Relaxed structures: BaCaCdPAs

Films of BaCaCdPAs with (100) faces were cut to different thicknesses. Each has the bulk's composition, and bare surfaces. Indices refer to the conventional cell of the ordered crystal (Cmc21). The in-plane lattice was held at the bulk's, and all atoms relaxed.

The (100) surface of BaCaCdPAs (Cmc21), 4.4 Å film, relaxed in HSE06 (VASP):
20
Lattice="7.2116 0 0 0 17.4599 0 0 0 15.1796" pbc="T T F"
Ca 0.955 7.2 4.613
Ca 4.561 10.26 4.613
As 3.464 7.753 5.49
As 7.07 9.706 5.49
P 6.917 5.245 6.124
P 3.311 12.215 6.124
Ba 3.799 4.643 6.265
Ba 0.194 12.817 6.265
Cd 5.843 7.541 6.454
Cd 2.237 9.919 6.454
Cd 2.237 1.189 8.726
Cd 5.843 16.271 8.726
Ba 0.194 4.087 8.915
Ba 3.799 13.373 8.915
P 3.311 3.485 9.056
P 6.917 13.975 9.056
As 7.07 0.977 9.689
As 3.464 16.483 9.689
Ca 4.561 1.53 10.566
Ca 0.955 15.93 10.566

The (100) surface of BaCaCdPAs (Cmc21), 4.4 Å film, relaxed in PBEsol (VASP):
20
Lattice="7.1029 0 0 0 17.2278 0 0 0 15.1796" pbc="T T F"
Ca 0.945 7.147 4.688
Ca 4.497 10.081 4.688
As 3.386 7.642 5.704
As 6.938 9.585 5.704
P 6.844 5.117 6.105
P 3.293 12.111 6.105
Ba 3.714 4.536 6.261
Ba 0.162 12.692 6.261
Cd 5.773 7.364 6.552
Cd 2.221 9.863 6.552
Cd 2.221 1.249 8.627
Cd 5.773 15.978 8.627
Ba 0.162 4.078 8.919
Ba 3.714 13.15 8.919
P 3.293 3.497 9.075
P 6.844 13.731 9.075
As 6.938 0.971 9.476
As 3.386 16.256 9.476
Ca 4.497 1.467 10.491
Ca 0.945 15.761 10.491

The (100) surface of BaCaCdPAs (Cmc21), 4.4 Å film, relaxed in r2SCAN (VASP):
20
Lattice="7.1927 0 0 0 17.5093 0 0 0 15.1796" pbc="T T F"
Ca 0.96 7.245 4.619
Ca 4.556 10.264 4.619
As 3.448 7.778 5.553
As 7.045 9.731 5.553
P 6.924 5.245 6.101
P 3.328 12.265 6.101
Ba 3.755 4.642 6.256
Ba 0.158 12.867 6.256
Cd 5.837 7.524 6.459
Cd 2.24 9.985 6.459
Cd 2.24 1.231 8.721
Cd 5.837 16.279 8.721
Ba 0.158 4.112 8.923
Ba 3.755 13.397 8.923
P 3.328 3.51 9.079
P 6.924 13.999 9.079
As 7.045 0.977 9.626
As 3.448 16.533 9.626
Ca 4.556 1.509 10.561
Ca 0.96 16 10.561

The (100) surface of BaCaCdPAs (Cmc21), 6.5 Å film, relaxed in HSE06 (VASP):
30
Lattice="7.2116 0 0 0 17.4599 0 0 0 17.3592" pbc="T T F"
P 6.427 6.553 6.206
P 2.821 10.907 6.206
Ba 3.791 4.994 6.421
Ba 0.185 12.466 6.421
As 7.011 1.199 6.477
As 3.405 16.261 6.477
Cd 2.403 1.219 6.57
Cd 6.009 16.241 6.57
Ca 1.18 8.479 6.77
Ca 4.786 8.981 6.77
Ca 4.931 0.71 8.68
P 3.304 2.938 8.68
Ba 0.215 3.498 8.68
Cd 6.129 6.816 8.68
As 3.128 7.319 8.68
As 6.734 10.141 8.68
Cd 2.523 10.644 8.68
Ba 3.821 13.962 8.68
P 6.91 14.522 8.68
Ca 1.325 16.75 8.68
Ca 1.18 8.479 10.59
Ca 4.786 8.981 10.59
Cd 2.403 1.219 10.789
Cd 6.009 16.241 10.789
As 7.011 1.199 10.882
Ba 3.791 4.994 10.939
Ba 0.185 12.466 10.939
As 3.405 16.261 10.882
P 6.427 6.553 11.153
P 2.821 10.907 11.153

The (100) surface of BaCaCdPAs (Cmc21), 6.5 Å film, relaxed in PBEsol (VASP):
30
Lattice="7.1029 0 0 0 17.2278 0 0 0 17.3592" pbc="T T F"
P 6.351 6.435 6.225
P 2.8 10.793 6.225
Ba 3.707 4.919 6.426
Ba 0.156 12.309 6.426
As 6.884 1.175 6.484
As 3.333 16.053 6.484
Cd 2.377 1.258 6.63
Cd 5.928 15.97 6.63
Ca 1.18 8.367 6.777
Ca 4.731 8.861 6.777
Ca 4.854 0.683 8.68
P 3.261 2.913 8.68
Ba 0.18 3.474 8.68
Cd 6.046 6.736 8.68
As 3.096 7.22 8.68
As 6.648 10.008 8.68
Cd 2.495 10.492 8.68
Ba 3.732 13.754 8.68
P 6.812 14.315 8.68
Ca 1.303 16.545 8.68
Ca 1.18 8.367 10.582
Ca 4.731 8.861 10.582
Cd 2.377 1.258 10.729
Cd 5.928 15.97 10.729
As 6.884 1.175 10.875
Ba 3.707 4.919 10.933
Ba 0.156 12.309 10.933
As 3.333 16.053 10.875
P 6.351 6.435 11.135
P 2.8 10.793 11.135

The (100) surface of BaCaCdPAs (Cmc21), 6.5 Å film, relaxed in r2SCAN (VASP):
30
Lattice="7.1927 0 0 0 17.5093 0 0 0 17.3592" pbc="T T F"
P 6.418 6.561 6.212
P 2.822 10.949 6.212
Ba 3.748 5.005 6.396
Ba 0.151 12.504 6.396
As 7.001 1.19 6.48
As 3.405 16.319 6.48
Cd 2.411 1.237 6.592
Cd 6.008 16.273 6.592
Ca 1.175 8.51 6.787
Ca 4.772 8.999 6.787
Ca 4.929 0.706 8.68
P 3.317 2.948 8.68
Ba 0.199 3.517 8.68
Cd 6.107 6.811 8.68
As 3.115 7.334 8.68
As 6.712 10.175 8.68
Cd 2.511 10.699 8.68
Ba 3.795 13.992 8.68
P 6.913 14.562 8.68
Ca 1.332 16.803 8.68
Ca 1.175 8.51 10.572
Ca 4.772 8.999 10.572
Cd 2.411 1.237 10.767
Cd 6.008 16.273 10.767
As 7.001 1.19 10.879
As 3.405 16.319 10.879
Ba 3.748 5.005 10.963
Ba 0.151 12.504 10.963
P 6.418 6.561 11.147
P 2.822 10.949 11.147

The (100) surface of BaCaCdPAs (Cmc21), 8.7 Å film, relaxed in HSE06 (VASP):
40
Lattice="7.2116 0 0 0 17.4599 0 0 0 19.5388" pbc="T T F"
P 6.554 6.441 6.417
P 2.949 11.019 6.417
As 6.935 1.128 6.522
Ba 3.747 5.193 6.488
Ba 0.141 12.267 6.488
As 3.329 16.332 6.522
Cd 2.333 1.302 6.559
Cd 5.939 16.158 6.559
Ca 1.28 8.429 6.848
Ca 4.886 9.031 6.848
Ba 0.073 3.685 8.389
Ba 3.679 13.775 8.389
P 3.226 3 8.51
P 6.832 14.46 8.51
Ca 4.845 0.686 8.617
Ca 1.239 16.774 8.617
As 3.298 7.558 8.779
As 6.903 9.901 8.779
Cd 6.06 7.006 8.888
Cd 2.454 10.454 8.888
Cd 2.454 1.724 10.651
Cd 6.06 15.736 10.651
As 6.903 1.172 10.76
As 3.298 16.288 10.76
Ca 1.239 8.044 10.921
Ca 4.845 9.416 10.921
P 6.832 5.73 11.029
P 3.226 11.73 11.029
Ba 3.679 5.045 11.15
Ba 0.073 12.415 11.15
Ca 4.886 0.301 12.69
Ca 1.28 17.159 12.69
Cd 5.939 7.428 12.98
As 3.329 7.602 13.017
As 6.935 9.858 13.017
Cd 2.333 10.032 12.98
P 2.949 2.289 13.122
Ba 0.141 3.537 13.051
Ba 3.747 13.923 13.051
P 6.554 15.171 13.122

The (100) surface of BaCaCdPAs (Cmc21), 8.7 Å film, relaxed in PBEsol (VASP):
40
Lattice="7.1029 0 0 0 17.2278 0 0 0 19.5388" pbc="T T F"
P 6.462 6.334 6.429
P 2.911 10.894 6.429
Ba 3.655 5.116 6.513
Ba 0.104 12.112 6.513
As 6.816 1.109 6.554
Cd 2.312 1.332 6.645
Cd 5.863 15.896 6.645
As 3.264 16.119 6.554
Ca 1.269 8.327 6.842
Ca 4.82 8.901 6.842
Ba 0.065 3.652 8.401
Ba 3.617 13.575 8.401
Ca 4.769 0.668 8.648
P 3.199 2.985 8.558
P 6.75 14.243 8.558
Ca 1.218 16.56 8.648
As 3.245 7.457 8.78
As 6.797 9.771 8.78
Cd 5.98 6.925 8.879
Cd 2.429 10.303 8.879
Cd 2.429 1.689 10.66
Cd 5.98 15.539 10.66
As 6.797 1.157 10.759
As 3.245 16.071 10.759
Ca 1.218 7.946 10.891
Ca 4.769 9.282 10.891
P 6.75 5.629 10.981
P 3.199 11.599 10.981
Ba 3.617 4.961 11.138
Ba 0.065 12.266 11.138
Ca 4.82 0.287 12.697
Ca 1.269 16.94 12.697
Cd 5.863 7.282 12.894
Cd 2.312 9.946 12.894
Ba 0.104 3.498 13.026
As 3.264 7.505 12.985
As 6.816 9.723 12.985
Ba 3.655 13.73 13.026
P 2.911 2.28 13.11
P 6.462 14.948 13.11
